Relaxed structures: RbC8

In RbC8, every Rb atom was replaced by K or Cs. Each began in the structure of RbC8, and the atoms and the lattice relaxed within its symmetry.

RbC8 (P6/mmm), relaxed in PBEsol (VASP):
{"group": "P6/mmm", "cell": {"a": 4.962, "c": 5.608}, "sites": [["C", "2c", "1/3", "2/3", 0], ["C", "6l", 0.1667, 0.3334, 0], ["Rb", "1b", 0, 0, 0.5]]}

KC8 (P6/mmm), relaxed in PBEsol (VASP):
{"group": "P6/mmm", "cell": {"a": 4.969, "c": 5.225}, "sites": [["C", "2c", "1/3", "2/3", 0], ["C", "6l", 0.1669, 0.3338, 0], ["K", "1b", 0, 0, 0.5]]}

CsC8 (P6/mmm), relaxed in PBEsol (VASP):
{"group": "P6/mmm", "cell": {"a": 4.958, "c": 5.95}, "sites": [["C", "2c", "1/3", "2/3", 0], ["C", "6l", 0.1665, 0.333, 0], ["Cs", "1b", 0, 0, 0.5]]}

KC8 (P6/mmm), held on the lattice of RbC8, relaxed in PBEsol (VASP):
{"group": "P6/mmm", "cell": {"a": 4.962, "c": 5.608}, "sites": [["C", "2c", "1/3", "2/3", 0], ["C", "6l", 0.1668, 0.3335, 0], ["K", "1b", 0, 0, 0.5]]}
